Trigonal Hg6SSe5 from first principles

Hg6SSe5 was modelled from Cd6SSe5 (R3; itself made from CdSe by substitution) by replacing Cd by Hg.

How was it computed?
Structure relaxed by r2SCAN in our DFT code. Also run on that structure: the hybrid PBE0 (VASP). Relaxed separately: PBEsol (our DFT code).

Computing times, on virtual CPUs of a shared Intel Xeon (Granite Rapids) server
Method | k-points | One run
r2SCAN (our DFT code) | 4×4×4 | 2.3 min on 2 CPUs
r2SCAN (VASP) | 4×4×4 | not given
PBEsol (our DFT code) | 4×4×4 | 2.6 min on 1 CPU
r2SCAN+D3(BJ) (our DFT code) | 4×4×4 | 70 s on 1 CPU
PBE0 (VASP) | 2×2×2 | not given
One run is the wall time to compute the 12-atom cell from scratch, at fixed geometry with those k-points, plus any analysis of its bands, orbitals and charges, which differs between methods.

Spin-orbit coupling is left out of the properties listed below, though the crystal holds Hg. The formation energy's elemental references include the S8 molecule.

Where are the atoms?
The crystal is trigonal (R3). Its primitive cell in extended XYZ format, in Å:
12
Lattice="0 4.3396 -7.1013 3.7582 -2.1698 -7.1013 -3.7582 -2.1698 -7.1013" pbc="T T T"
S 0 0 -18.647
Se -2.54 0.007 -7.99
Se 1.264 -2.203 -7.99
Se 0 0 -11.448
Se 1.276 2.196 -7.99
Se 0 0 -4.489
Hg -2.583 0.048 -10.677
Hg 0 0 -14.094
Hg 1.25 -2.261 -10.677
Hg 0 0 -7.199
Hg 1.333 2.213 -10.677
Hg 0 0 -21.236

What does the calculation predict?
Band gap (eV): r2SCAN gives 0.00, PBE0 gives 0.75, PBEsol gives 0.00
Formation energy (eV/atom): r2SCAN gives −0.245, PBEsol gives −0.201
Volume per atom (Å³): r2SCAN gives 28.95, PBEsol gives 28.24
Bulk modulus (GPa): r2SCAN gives 50, PBEsol gives 52
Shear modulus (GPa): r2SCAN gives 13, PBEsol gives 14
Debye temperature from elasticity (K): r2SCAN gives 143, PBEsol gives 146

It has no band gap in r2SCAN.

What is known of its stability?
At 0 K, PBEsol finds no imaginary vibration at the zone centre.